Relaxed structures: Ni2Cu2Al3

Films of Ni2Cu2Al3 with (001) faces were cut to different thicknesses. Each has the bulk's composition, and bare surfaces. Indices refer to the conventional cell of the ordered crystal (C2/m). The in-plane lattice was held at the bulk's, and all atoms relaxed.

The (001) surface of Ni2Cu2Al3 (C2/m), 5.9 Å film, relaxed in PBE (Quantum ESPRESSO):
7
Lattice="4.5231 0.002 0 -1.4756 3.3404 0 0 0 17.8454" pbc="T T F"
Ni 0.731 2.319 6.72
Al 3.046 3.342 6.925
Cu 2.449 1.082 8.026
Al 0.136 2.056 8.923
Cu 2.346 3.032 9.819
Al 1.749 0.773 10.921
Ni -0.459 1.794 11.126

The (001) surface of Ni2Cu2Al3 (C2/m), 11.7 Å film, relaxed in PBE (Quantum ESPRESSO):
14
Lattice="4.5231 0.002 0 -1.4756 3.3404 0 0 0 23.7033" pbc="T T F"
Ni 0.699 2.305 6.721
Al 3.02 3.33 6.95
Cu 2.417 1.068 8.029
Al 0.123 2.051 8.957
Cu 2.449 3.078 9.752
Al 1.817 0.803 10.703
Ni -0.508 1.772 11.372
Ni 1.653 2.727 12.331
Al 0.804 0.355 13
Cu 3.22 1.422 13.951
Al 1.023 2.448 14.746
Cu 0.204 0.09 15.674
Al 2.649 1.17 16.754
Ni 0.447 2.194 16.982

The (001) surface of Ni2Cu2Al3 (C2/m), 17.6 Å film, relaxed in PBE (Quantum ESPRESSO):
21
Lattice="4.5231 0.002 0 -1.4756 3.3404 0 0 0 29.5611" pbc="T T F"
Ni 0.71 2.31 6.731
Al 3.028 3.334 6.94
Cu 2.43 1.074 8.027
Al 0.123 2.051 8.958
Cu 2.443 3.075 9.75
Al 1.817 0.802 10.712
Ni -0.508 1.772 11.356
Ni 1.641 2.721 12.343
Al 0.796 0.352 13.001
Cu 3.2 1.414 13.942
Al 1.01 2.442 14.781
Cu 0.295 0.13 15.619
Al 2.699 1.192 16.56
Ni 0.378 2.163 17.219
Ni 2.527 3.113 18.205
Al 1.679 0.742 18.849
Cu -0.424 1.809 19.811
Al 1.896 2.834 20.603
Cu 1.065 0.47 21.535
Al 3.515 1.553 22.621
Ni 1.309 2.575 22.83
